Relaxed structures: TlBiTe2

The outermost plane of Bi on both faces of a (11-20) film of TlBiTe2 was replaced by Sc, Sb or Lu. The film has 20 atoms in its cell. They relaxed, at the in-plane lattice that an earlier step gave it.

A (11-20) film of TlBiTe2, about 11 Å thick, relaxed in PBEsol:
20
Lattice="8.1217 -0.0007 0 -2.4929 7.3852 0 0 0 21.9994" pbc="T T F"
Tl 4.061 0 6.508
Te 1.211 1.82 6.52
Te 4.418 5.565 6.52
Bi -1.246 3.693 6.811
Bi 0 0 8.638
Tl 2.814 3.692 8.64
Te 5.598 1.861 8.773
Te 0.031 5.523 8.773
Tl 4.061 0 11
Te 1.267 1.793 11
Bi -1.246 3.693 11
Te 4.361 5.591 11
Te 5.598 1.861 13.227
Te 0.031 5.523 13.227
Bi 0 0 13.361
Tl 2.814 3.692 13.359
Bi -1.246 3.693 15.188
Tl 4.061 0 15.492
Te 1.211 1.82 15.479
Te 4.418 5.565 15.479

A (11-20) film of TlBiTe2, about 11 Å thick, with Sc for the outermost Bi, relaxed in PBEsol:
20
Lattice="8.1217 -0.0007 0 -2.4929 7.3852 0 0 0 21.9841" pbc="T T F"
Te 0.916 2.025 6.43
Te 4.713 5.36 6.43
Tl 4.061 0 6.458
Sc -1.246 3.693 7.061
Bi 0 0 8.617
Tl 2.814 3.692 8.59
Te 5.59 1.847 8.717
Te 0.038 5.537 8.717
Tl 4.061 0 10.992
Te 1.198 1.779 10.992
Bi -1.246 3.693 10.992
Te 4.431 5.606 10.992
Te 5.59 1.847 13.267
Te 0.038 5.537 13.267
Bi 0 0 13.367
Tl 2.814 3.692 13.394
Sc -1.246 3.693 14.923
Tl 4.061 0 15.526
Te 0.916 2.025 15.554
Te 4.713 5.36 15.554

A (11-20) film of TlBiTe2, about 11 Å thick, with Sb for the outermost Bi, relaxed in PBEsol:
20
Lattice="8.1217 -0.0007 0 -2.4929 7.3852 0 0 0 21.9841" pbc="T T F"
Tl 4.061 0 6.499
Te 1.173 1.859 6.545
Te 4.456 5.525 6.545
Sb -1.246 3.693 6.838
Bi 0 0 8.629
Te 5.617 1.892 8.738
Tl 2.814 3.692 8.652
Te 0.011 5.493 8.738
Tl 4.061 0 10.992
Te 1.275 1.792 10.992
Bi -1.246 3.693 10.992
Te 4.353 5.593 10.992
Te 5.617 1.892 13.247
Te 0.011 5.493 13.247
Tl 2.814 3.692 13.332
Bi 0 0 13.355
Sb -1.246 3.693 15.146
Te 1.173 1.859 15.439
Te 4.456 5.525 15.439
Tl 4.061 0 15.486

A (11-20) film of TlBiTe2, about 11 Å thick, with Lu for the outermost Bi, relaxed in PBEsol:
20
Lattice="8.1217 -0.0007 0 -2.4929 7.3852 0 0 0 21.9841" pbc="T T F"
Tl 4.061 0 6.424
Te 1.007 1.961 6.386
Te 4.622 5.424 6.386
Lu -1.246 3.693 6.983
Bi 0 0 8.597
Tl 2.814 3.692 8.593
Te 5.575 1.826 8.725
Te 0.054 5.558 8.725
Tl 4.061 0 10.992
Te 1.188 1.776 10.992
Bi -1.246 3.693 10.992
Te 4.44 5.609 10.992
Te 5.575 1.826 13.259
Te 0.054 5.558 13.259
Bi 0 0 13.387
Tl 2.814 3.692 13.391
Lu -1.246 3.693 15.002
Tl 4.061 0 15.56
Te 1.007 1.961 15.598
Te 4.622 5.424 15.598
